Crystal record: Ti3Fe5RuSiGe2 (Cm)

This crystal was modelled from TiFe2Si (Fm-3m) by replacing 16.7% of the Fe by Ru in an ordered pattern, then replacing 66.7% of the Si by Ge in an ordered pattern.

Structure relaxed by HSE06 in a DFT program. Relaxed separately: r2SCAN, the machine-learned potential PET-OMat-S+D3(BJ) and PBEsol.

Computing times, on virtual CPUs of a shared AMD EPYC server
Method | k-points | One run
HSE06 | 4×4×4 | 2.1 min on 2 CPUs
PBEsol | 7×7×7 | 92 s on 2 CPUs
r2SCAN | 7×7×7 | 2.2 min on 2 CPUs
PET-OMat-S+D3(BJ) | n/a | under 1 s on 1 CPU
One run is the wall time to compute the 12-atom cell from scratch, at fixed geometry with those k-points, plus any analysis of its bands, orbitals and charges, which differs between methods. Semilocal runs correct the energies, forces and stresses of HSE06 for a coarse k-mesh, and a single run's time leaves them out.

The properties listed below are for a state with no moment on Fe. The HSE06 k-mesh is coarse, which can put its gap about 0.05 eV off.

Monoclinic, Cm (No. 8), with a = 13.461 Å, b = 4.063 Å, c = 5.753 Å, β = 115.2°
Ge 2a (0.3359, 0, 0.839), 2a (0.6666, 0, 0.160)
Si 2a (0.9977, 0, 0.500)
Ti 2a (0.9970, 0, 0.992), 2a (0.3367, 0, 0.333), 2a (0.6662, 0, 0.675)
Ru 2a (0.1648, 0, 0.418)
Fe 2a (0.4997, 0, 0.745), 2a (0.8356, 0, 0.088), 2a (0.4992, 0, 0.254), 2a (0.8360, 0, 0.582), 2a (0.1647, 0, 0.914)

Property | HSE06 | r2SCAN | PET-OMat-S+D3(BJ) | PBEsol
Band gap (eV) | 1.65 | 0.50 | n/a | 0.11
Formation energy (eV/atom) | −0.295 | −0.428 | −0.657 | −0.653
Volume per atom (Å³) | 11.86 | 11.99 | 11.85 | 11.85
Bulk modulus (GPa) | 249 | 239 | 231 | 241
Harmonic-mean hole mass (m_e) | n/a | 0.37 | n/a | n/a
Shear modulus (GPa) | 169 | 149 | 141 | 139
Debye temperature from elasticity (K) | 658 | 620 | 603 | 599

In HSE06 the gap is indirect.

At 0 K, PBEsol finds no imaginary vibration at the zone centre.